Computed properties of InGaAl4SbAs5 (Cm)

InGaAl4SbAs5 was modelled from InGaAl4Sb6 (Cm; itself made from AlSb by substitution) by replacing 83.3% of the Sb by As in an ordered pattern.

How was it computed?
The geometry is from HSE06 (VASP, 450 eV cutoff) under symmetry constraints. Values from r2SCAN (VASP) follow a separate relaxation.

Computing times, on virtual CPUs of a shared AMD EPYC server
Method | k-points | One run
HSE06 (VASP) | 3×2×3 | not given
r2SCAN (VASP) | 6×4×6 | not given
r2SCAN+D3(BJ) (GPAW) | 6×4×6 | 22 min on 4 CPUs
M06 (VASP) | 3×2×3 | not given
One run is the wall time to compute the 12-atom cell from scratch, at fixed geometry with those k-points, plus any analysis of its bands, orbitals and charges, which differs between methods. Semilocal runs correct the energies, forces and stresses of HSE06 (VASP) for a coarse k-mesh, and a single run's time leaves them out.

Spin-orbit coupling is left out of the properties listed below, though the crystal holds Sb. The HSE06 k-mesh is coarse, which can put its gap about 0.1 eV off.

What does the calculation predict?
Band gap (eV): HSE06 gives 1.25, r2SCAN gives 0.84
Formation energy (eV/atom): HSE06 gives −0.476, r2SCAN gives −0.466
Volume per atom (Å³): HSE06 gives 24.76, r2SCAN gives 24.81

In HSE06 the gap is direct; the valence edge is mainly Sb p and As p; the conduction edge is mainly As s and Ga s. GAM in the program VASP disagrees on the formation energy, giving 0.103 eV/atom. M06 typically makes a semiconductor's gap 0.5 eV too wide. The hybrid M06 in the program VASP disagrees on the band gap, giving 1.74 eV.

What is known of its stability?
At 0 K, the machine-learned potential PET-OMAD-S finds no imaginary vibration in a supercell of 24 atoms. Its HSE06 energy of mixing from InGaAl4Sb6 and InGaAl4As6 in the Cm structure is +29 meV/atom.

Where are the atoms?
The crystal is monoclinic (Cm). Its primitive cell in fractional coordinates:
a, b, c = 4.121, 7.143, 10.908 Å; α, β, γ = 109.16°, 100.89°, 90°
Al 0.0014 0.0129 0.0028
Al 0.3342 0.0049 0.6684
Al 0.5026 0.489 0.0051
Al 0.828 0.4914 0.6559
Ga 0.6653 0.9976 0.3307
In 0.1684 0.5033 0.3368
As 0.4589 0.1253 0.9178
As 0.7898 0.1204 0.5796
As 0.1241 0.1143 0.2482
As 0.2972 0.634 0.5945
As 0.6227 0.6339 0.2454
Sb 0.9574 0.623 0.9147